Relaxed structures: LiBO2

In LiBO2, every Li atom was replaced by Cu or Ag. Each began in the structure of LiBO2, and the atoms and the lattice relaxed within its symmetry.

CuBO2 (I-42d), relaxed in PBE (VASP):
{"group": "I-42d", "cell": {"a": 4.37, "c": 6.929}, "sites": [["B", "4a", 0, 0, 0], ["Cu", "4b", 0, 0, 0.5], ["O", "8d", 0.1292, 0.75, 0.125]]}
